Monoclinic La2PdAl2 from first principles

The starting structure is a calculated one from the Alexandria database (agm003403607).

Method
Our DFT code relaxed the cell in r2SCAN, with our DFT code's soft PAW datasets, plane waves to 500 eV, Gaussian smearing of 0.1 eV. That geometry also served for the hybrid HSE06 (our DFT code) and OFR2 (VASP). A copy was also relaxed with PBEsol (our DFT code).

Computing times, on virtual CPUs of a shared AMD EPYC server
Method | k-points | One run
r2SCAN (our DFT code) | 8×8×4 | 2 min on 1 CPU
r2SCAN (VASP) | 8×8×4 | not given
PBEsol (our DFT code) | 8×8×4 | 94 s on 1 CPU
r2SCAN+SOC (our DFT code) | 8×8×4 | 2.8 min on 2 CPUs
OFR2 (VASP) | 8×8×4 | not given
HSE06 (our DFT code) | 8×8×4 | 64 s on 8 CPUs
HISS (our DFT code) | 8×8×4 | 87 s on 8 CPUs
One run is the wall time to compute the 10-atom cell from scratch, at fixed geometry with those k-points, plus any analysis of its bands, orbitals and charges, which differs between methods.

HSE06 tends to make a metal's bands too wide and its moments too large, so a GGA is often nearer to measurement. OFR2 is an orbital-free form of r2SCAN, made for metals, which takes the density's Laplacian in place of the kinetic energy density. The density of states is a broadened average over interpolated bands, and can be 20% or more from the value at the Fermi level itself.

Structure
The crystal is monoclinic (C2/m). Its primitive cell in POSCAR format:
La2PdAl2
1.0
5.4509 -2.366 0.1037
5.4509 2.366 0.1037
-4.4387 0 9.2983
Al Pd La
4 2 4
Direct
0.0994 0.0994 0.9541
0.9006 0.9006 0.0459
0.3819 0.3819 0.3856
0.6181 0.6181 0.6144
0.3507 0.3507 0.1243
0.6493 0.6493 0.8757
0.0795 0.0795 0.3795
0.9205 0.9205 0.6205
0.3311 0.3311 0.8089
0.6689 0.6689 0.1911

Stability
At 0 K, PBEsol finds no imaginary vibration at the zone centre.

Properties
Formation energy (eV/atom): r2SCAN gives −0.628, PBEsol gives −0.578
Volume per atom (Å³): r2SCAN gives 24.20, PBEsol gives 23.20
Bulk modulus (GPa): PBEsol gives 58
Density of states at E_F (states/eV per atom): r2SCAN gives 0.74, HSE06 gives 0.61, PBEsol gives 0.77, OFR2 gives 0.81
Shear modulus (GPa): PBEsol gives 22
Debye temperature from elasticity (K): PBEsol gives 220
Highest phonon at Γ (cm⁻¹): PBEsol gives 304

It has no band gap in r2SCAN. It has none in HSE06 or HISS either. The machine-learned potential PET-MAD-S 1.6 has no result, as it relaxes the parent to another structure.